Relaxed structures: ZrTi2N3

One point defect at a time was put into ZrTi2N3: Zr vacancy; N interstitial; B interstitial. The perfect cell has 24 atoms. Its lattice was held, and the atoms relaxed.

A neutral N interstitial in ZrTi2N3 (P-3m1), 24-atom cell, relaxed in PBEsol:
25
Lattice="6.12 0 0 -3.06 5.3001 0 0 0 7.4917" pbc="T T T"
Zr 2.972 0.051 0.031
Zr 4.568 2.663 0.037
N 1.214 0.292 1.384
N 4.593 0.887 1.377
N 1.884 1.452 1.384
N -0.001 3.529 1.377
N 3.057 3.535 1.376
Ti 0.108 1.704 2.481
Ti 1.541 4.411 2.529
Ti 3.213 1.838 2.704
Ti -1.515 4.249 2.704
N 3.046 0.008 3.719
N -1.42 2.587 3.803
N 1.548 2.662 3.768
N 3.059 5.279 3.768
Ti 1.538 0.879 4.914
Ti 4.593 0.891 4.942
Ti -0.005 3.527 4.942
Ti 3.052 3.538 4.958
N -0.019 1.778 6.103
N 3.047 1.781 6.116
N -1.549 4.421 6.116
N 1.42 4.48 6.052
Zr 1.484 2.76 7.347
Zr 2.942 5.285 7.347

A neutral B interstitial in ZrTi2N3 (P-3m1), 24-atom cell, relaxed in PBEsol:
25
Lattice="6.12 0 0 -3.06 5.3001 0 0 0 7.4917" pbc="T T T"
Zr 1.556 2.642 0.02
Zr -3.04 5.281 0.02
Zr 0.059 5.266 0.033
N 1.606 0.84 1.316
N 3.091 3.515 1.393
N 4.707 1.069 1.486
N -0.102 3.339 1.486
B -1.205 2.463 2.095
Ti 2.951 1.693 2.594
Ti 1.574 4.391 2.574
Ti -1.521 4.548 2.594
Ti 0.404 1.534 2.724
N -1.414 2.583 3.582
N 1.615 2.649 3.822
N -3.016 5.227 3.822
N 0.052 5.27 3.763
Ti 1.608 0.838 5.023
Ti 4.629 0.804 4.951
Ti 0.088 3.539 4.951
Ti 3.046 3.541 4.953
N 0.038 1.745 6.104
N 3.083 1.723 6.11
N -1.481 4.419 6.11
N 1.572 4.392 6.125
Zr 4.579 2.656 7.316
